In2Sc4AlN7 (Imm2)

This crystal was modelled from Y2Sc4AlN7 (Imm2; itself made from ScN by substitution) by replacing Y by In.

How was it computed?
VASP relaxed the cell in PBE, with PBE PAW potentials (N, Al, Sc_sv, In_d), a 520 eV cutoff, Gaussian smearing of 0.02 eV. That geometry also served for SCAN (VASP). A copy was also relaxed with the machine-learned potential PET-OMat-S.

Computing times, on virtual CPUs of a shared server
Method | k-points | One run
PBE (VASP) | 7×7×7 | 3.1 min on 4 CPUs
SCAN (VASP) | 7×7×7 | 7.4 min on 6 CPUs
PET-OMat-S | n/a | under 1 s on 1 CPU
One run is the wall time to compute the 14-atom cell from scratch, at fixed geometry with those k-points, plus any analysis of its bands, orbitals and charges, which differs between methods.

Where are the atoms?
data_In2Sc4AlN7
_symmetry_space_group_name_H-M 'Imm2'
_symmetry_Int_Tables_number 44
_cell_length_a 3.192
_cell_length_b 4.565
_cell_length_c 22.269
_cell_angle_alpha 90
_cell_angle_beta 90
_cell_angle_gamma 90
loop_
_atom_site_label
_atom_site_fract_x
_atom_site_fract_y
_atom_site_fract_z
N1 0 0.5 0.0036
N2 0.5 0 0.0659
N3 0 0.5 0.1428
N4 0.5 0 0.2078
N5 0 0.5 0.2877
N6 0.5 0 0.3578
N7 0 0.5 0.4368
Al1 0 0 0.002
Sc1 0 0 0.5689
Sc2 0 0 0.1394
Sc3 0 0 0.7124
Sc4 0 0 0.8598
In1 0 0 0.2837
In2 0 0 0.4314

What does the calculation predict?
Band gap (eV): PBE gives 1.06, SCAN gives 1.46
Formation energy (eV/atom): PBE gives −1.086, PET-OMat-S gives −1.146
Volume per atom (Å³): PBE gives 11.59, PET-OMat-S gives 11.57
Harmonic-mean electron mass (m_e): PBE gives 0.338

In PBE the gap is indirect; the valence edge is mainly N p; the conduction edge is mainly Sc d.

What is known of its stability?
At 0 K, PET-OMat-S finds it unstable, with imaginary vibration at the zone centre (down to 174i cm⁻¹).